Tetragonal TaAu2Cu from first principles

The starting structure is a calculated one from the Alexandria database (agm003170577).

The geometry is from r2SCAN (our DFT code, 500 eV cutoff) under symmetry constraints. Single-point runs followed with the hybrid HSE06 (our DFT code). Values from PBEsol (our DFT code) and the machine-learned potential PET-OMat-S follow a separate relaxation.

Computing times, on virtual CPUs of a shared AMD EPYC server
Method | k-points | One run
r2SCAN (our DFT code) | 14×14×6 | 64 s on 1 CPU
r2SCAN (VASP) | 14×14×6 | not given
PBEsol (our DFT code) | 14×14×6 | 36 s on 1 CPU
MS1 (VASP) | 14×14×6 | not given
r2SCAN+SOC (our DFT code) | 14×14×6 | 1.8 min on 1 CPU
HSE06 (our DFT code) | 13×13×6 | 86 s on 8 CPUs
PET-OMat-S | n/a | under 1 s on 1 CPU
One run is the wall time to compute the 4-atom cell from scratch, at fixed geometry with those k-points, plus any analysis of its bands, orbitals and charges, which differs between methods.

The Fermi velocity is from interpolated bands, which at times puts it 10 to 20% too low. HSE06 tends to make a metal's bands too wide and its moments too large, so a GGA is often nearer to measurement. The density of states is a broadened average over interpolated bands, and can be 20% or more from the value at the Fermi level itself.

Tetragonal, P4/mmm (No. 123), with a = 2.933 Å, c = 7.391 Å
Cu 1b (0, 0, 1/2)
Ta 1a (0, 0, 0)
Au 2h (1/2, 1/2, 0.268)

At 0 K, PBEsol finds no imaginary vibration at the zone centre.

Formation energy (eV/atom): r2SCAN gives −0.052, PBEsol gives −0.081, PET-OMat-S gives −0.066
Volume per atom (Å³): r2SCAN gives 15.89, PBEsol gives 15.59, PET-OMat-S gives 16.27
Bulk modulus (GPa): PBEsol gives 191, PET-OMat-S gives 154
Density of states at E_F (states/eV per atom): r2SCAN gives 0.50, HSE06 gives 0.41, PBEsol gives 0.53
Shear modulus (GPa): PBEsol gives 55, PET-OMat-S gives 46
Debye temperature from elasticity (K): PBEsol gives 242, PET-OMat-S gives 223
Highest phonon at Γ (cm⁻¹): PBEsol gives 194, PET-OMat-S gives 174
Mean Fermi velocity (10⁵ m/s): r2SCAN gives 6.8, HSE06 gives 7.8, PBEsol gives 6.5

It has no band gap in r2SCAN. It has none in HSE06 either. The force field EAM disagrees on the shear modulus, giving 21 GPa.